Relaxed structures: HfTi2N2O

Films of HfTi2N2O with (110) faces were cut to different thicknesses. Each has the bulk's composition, and bare surfaces. The in-plane lattice was held at the bulk's, and all atoms relaxed.

HfTi2N2O (I4mm), relaxed in LDA (VASP):
{"group": "I4mm", "cell": {"a": 3.048, "c": 12.872}, "sites": [["Hf", "2a", 0, 0, 0.3404], ["N", "2a", 0, 0, 0.5028], ["N", "2a", 0, 0, 0.8292], ["O", "2a", 0, 0, 0.1677], ["Ti", "2a", 0, 0, 0.0027], ["Ti", "2a", 0, 0, 0.6571]]}

The (110) surface of HfTi2N2O (I4mm), 4.3 Å film, relaxed in LDA (VASP):
12
Lattice="6.7877 0.0001 0 -1.3686 4.0872 0 0 0 15.1552" pbc="T T F"
O 4.07 1.363 6.441
N 5.386 4.076 6.372
Hf 1.954 0.654 6.501
N 1.381 2.735 6.534
Ti 6.081 2.036 6.648
Ti 3.488 3.441 6.662
Ti 4.173 1.397 8.493
Ti 5.397 4.08 8.507
N 2.065 0.692 8.621
Hf 1.269 2.698 8.655
O 3.386 3.406 8.714
N 6.071 2.033 8.783

The (110) surface of HfTi2N2O (I4mm), 6.5 Å film, relaxed in LDA (VASP):
18
Lattice="6.7877 0.0001 0 -1.3686 4.0872 0 0 0 17.3104" pbc="T T F"
N 1.373 2.733 6.387
N 5.374 4.072 6.44
O 4.085 1.368 6.471
Hf 1.963 0.657 6.564
Ti 6.089 2.039 6.698
Ti 3.468 3.434 6.703
N 2.037 0.682 8.655
Ti 4.094 1.371 8.655
N 6.069 2.032 8.655
Hf 1.338 2.721 8.655
O 3.426 3.42 8.655
Ti 5.412 4.085 8.655
Ti 6.089 2.039 10.612
Ti 3.468 3.434 10.607
Hf 1.963 0.657 10.746
O 4.085 1.368 10.839
N 1.373 2.733 10.924
N 5.374 4.072 10.87

The (110) surface of HfTi2N2O (I4mm), 8.6 Å film, relaxed in LDA (VASP):
24
Lattice="6.7877 0.0001 0 -1.3686 4.0872 0 0 0 19.4656" pbc="T T F"
O 4.083 1.367 6.39
N 1.361 2.729 6.412
Hf 1.973 0.661 6.53
N 5.381 4.075 6.456
Ti 6.056 2.028 6.681
Ti 3.472 3.435 6.704
Ti 4.142 1.387 8.515
N 2.064 0.691 8.602
N 6.07 2.033 8.677
Hf 1.315 2.713 8.671
Ti 5.402 4.082 8.674
O 3.402 3.412 8.77
O 4.086 1.368 10.695
Hf 1.999 0.669 10.794
Ti 6.086 2.038 10.792
N 5.386 4.076 10.789
N 1.38 2.735 10.864
Ti 3.458 3.431 10.95
Ti 4.156 1.392 12.762
Ti 5.371 4.071 12.785
Hf 1.288 2.704 12.935
N 6.065 2.031 13.01
N 2.046 0.685 13.054
O 3.399 3.411 13.076
